Relaxed structures: Na2Fe2OSe2

Films of Na2Fe2OSe2 with (100) faces were cut to different thicknesses. Each has the bulk's composition, and bare surfaces. The in-plane lattice was held at the bulk's, and all atoms relaxed.

The (100) surface of Na2Fe2OSe2 (I4/mmm), 4.0 Å film, spin-polarized, relaxed in PBEsol:
14
Lattice="14.6867 0 0 0 4.0036 0 0 0 15.0018" pbc="T T F"
O 7.343 2.002 6.291
Se 1.745 2.002 6.53
Na 4.786 2.002 6.505
Na 9.901 2.002 6.505
Se 12.941 2.002 6.53
Fe 0 0 6.712
Fe 7.343 0 6.709
Fe 0 2.002 8.293
Fe 7.343 2.002 8.29
Na 2.558 0 8.497
Se 5.598 0 8.472
Se 9.089 0 8.472
Na 12.129 0 8.497
O 0 0 8.711

The (100) surface of Na2Fe2OSe2 (I4/mmm), 4.0 Å film, spin-polarized, relaxed in r2SCAN:
14
Lattice="14.6515 0 0 0 4.0803 0 0 0 15.0018" pbc="T T F"
O 7.326 2.04 6.345
Se 1.805 2.04 6.502
Na 4.796 2.04 6.533
Na 9.856 2.04 6.533
Se 12.846 2.04 6.502
Fe 0 0 6.652
Fe 7.326 0 6.793
Fe 0 2.04 8.208
Fe 7.326 2.04 8.35
Na 2.53 0 8.469
Se 5.521 0 8.499
Se 9.131 0 8.499
Na 12.121 0 8.469
O 0 0 8.657

The (100) surface of Na2Fe2OSe2 (I4/mmm), 6.0 Å film, spin-polarized, relaxed in PBEsol:
21
Lattice="14.6867 0 0 0 4.0036 0 0 0 17.0036" pbc="T T F"
Se 1.659 2.002 6.42
Na 4.77 2.002 6.446
Na 9.917 2.002 6.446
Se 13.027 2.002 6.42
Fe 0 0 6.558
O 7.343 2.002 6.553
Fe 7.343 0 6.984
O 0 0 8.502
Na 2.433 0 8.502
Se 5.37 0 8.502
Se 9.316 0 8.502
Na 12.253 0 8.502
Fe 0 2.002 8.502
Fe 7.343 2.002 8.502
Fe 7.343 0 10.019
Fe 0 0 10.446
O 7.343 2.002 10.45
Se 1.659 2.002 10.583
Na 4.77 2.002 10.557
Na 9.917 2.002 10.557
Se 13.027 2.002 10.583

The (100) surface of Na2Fe2OSe2 (I4/mmm), 6.0 Å film, spin-polarized, relaxed in r2SCAN:
21
Lattice="14.6515 0 0 0 4.0803 0 0 0 17.0036" pbc="T T F"
Se 1.746 2.04 6.433
Se 12.906 2.04 6.433
Na 4.699 2.04 6.497
O 7.326 2.04 6.46
Na 9.952 2.04 6.497
Fe 0 0 6.556
Fe 7.326 0 6.712
O 0 0 8.502
Na 2.455 0 8.502
Se 5.454 0 8.502
Se 9.197 0 8.502
Na 12.197 0 8.502
Fe 0 2.04 8.502
Fe 7.326 2.04 8.502
Fe 7.326 0 10.291
Fe 0 0 10.448
Na 4.699 2.04 10.506
O 7.326 2.04 10.544
Na 9.952 2.04 10.506
Se 1.746 2.04 10.571
Se 12.906 2.04 10.571

The (100) surface of Na2Fe2OSe2 (I4/mmm), 8.0 Å film, spin-polarized, relaxed in PBEsol:
28
Lattice="14.6867 0 0 0 4.0036 0 0 0 19.0054" pbc="T T F"
Se 1.709 2.002 6.37
Na 4.736 2.002 6.441
O 7.343 2.002 6.426
Na 9.95 2.002 6.441
Se 12.978 2.002 6.37
Fe 0 0 6.569
Fe 7.343 0 6.81
Fe 0 2.002 8.238
Na 2.483 0 8.437
Se 5.461 0 8.425
Se 9.226 0 8.425
Na 12.204 0 8.437
Fe 7.343 2.002 8.432
O 0 0 8.598
O 7.343 2.002 10.408
Fe 0 0 10.574
Se 1.883 2.002 10.58
Na 4.86 2.002 10.568
Na 9.826 2.002 10.568
Se 12.804 2.002 10.58
Fe 7.343 0 10.767
Fe 0 2.002 12.195
Fe 7.343 2.002 12.436
O 0 0 12.579
Na 2.607 0 12.564
Se 5.634 0 12.635
Se 9.053 0 12.635
Na 12.08 0 12.564

The (100) surface of Na2Fe2OSe2 (I4/mmm), 8.0 Å film, spin-polarized, relaxed in r2SCAN:
28
Lattice="14.6515 0 0 0 4.0803 0 0 0 19.0054" pbc="T T F"
Se 1.779 2.04 6.346
Se 12.872 2.04 6.346
Fe 0 0 6.5
Na 4.754 2.04 6.474
O 7.326 2.04 6.465
Na 9.898 2.04 6.474
Fe 7.326 0 6.847
Fe 0 2.04 8.123
Na 2.47 0 8.415
Se 5.408 0 8.446
Se 9.243 0 8.446
Na 12.181 0 8.415
Fe 7.326 2.04 8.471
O 0 0 8.559
O 7.326 2.04 10.447
Fe 0 0 10.535
Se 1.918 2.04 10.559
Na 4.856 2.04 10.59
Na 9.796 2.04 10.59
Se 12.734 2.04 10.559
Fe 7.326 0 10.882
Fe 0 2.04 12.158
O 0 0 12.54
Na 2.572 0 12.531
Na 12.079 0 12.531
Fe 7.326 2.04 12.505
Se 5.547 0 12.659
Se 9.105 0 12.659

The (100) surface of Na2Fe2OSe2 (I4/mmm), 10.0 Å film, spin-polarized, relaxed in PBEsol:
35
Lattice="14.6867 0 0 0 4.0036 0 0 0 21.0072" pbc="T T F"
Se 1.696 2.002 6.363
Na 4.744 2.002 6.446
Na 9.942 2.002 6.446
Se 12.991 2.002 6.363
O 7.343 2.002 6.451
Fe 0 0 6.561
Fe 7.343 0 6.805
Fe 0 2.002 8.335
Na 2.478 0 8.433
Na 12.208 0 8.433
O 0 0 8.541
Se 5.491 0 8.469
Se 9.196 0 8.469
Fe 7.343 2.002 8.468
Fe 0 0 10.504
Fe 7.343 0 10.504
Se 1.81 2.002 10.504
Na 4.779 2.002 10.504
O 7.343 2.002 10.504
Na 9.908 2.002 10.504
Se 12.877 2.002 10.504
O 0 0 12.466
Se 5.491 0 12.538
Se 9.196 0 12.538
Fe 7.343 2.002 12.54
Na 2.478 0 12.574
Na 12.208 0 12.574
Fe 0 2.002 12.672
Fe 7.343 0 14.202
Fe 0 0 14.446
Se 1.696 2.002 14.645
Na 4.744 2.002 14.562
O 7.343 2.002 14.556
Na 9.942 2.002 14.562
Se 12.991 2.002 14.645

The (100) surface of Na2Fe2OSe2 (I4/mmm), 10.0 Å film, spin-polarized, relaxed in r2SCAN:
35
Lattice="14.6515 0 0 0 4.0803 0 0 0 21.0072" pbc="T T F"
Se 1.767 2.04 6.367
O 7.326 2.04 6.398
Se 12.885 2.04 6.367
Fe 0 0 6.541
Na 4.746 2.04 6.466
Na 9.905 2.04 6.466
Fe 7.326 0 6.713
Fe 0 2.04 8.222
Se 5.471 0 8.448
Se 9.181 0 8.448
Fe 7.326 2.04 8.427
O 0 0 8.53
Na 2.48 0 8.451
Na 12.172 0 8.451
Fe 0 0 10.504
Fe 7.326 0 10.504
Se 1.837 2.04 10.504
Na 4.784 2.04 10.504
O 7.326 2.04 10.504
Na 9.867 2.04 10.504
Se 12.815 2.04 10.504
O 0 0 12.477
Na 2.48 0 12.556
Se 5.471 0 12.559
Se 9.181 0 12.559
Na 12.172 0 12.556
Fe 7.326 2.04 12.58
Fe 0 2.04 12.786
Fe 7.326 0 14.294
Fe 0 0 14.466
Na 4.746 2.04 14.541
Na 9.905 2.04 14.541
Se 1.767 2.04 14.64
O 7.326 2.04 14.609
Se 12.885 2.04 14.64
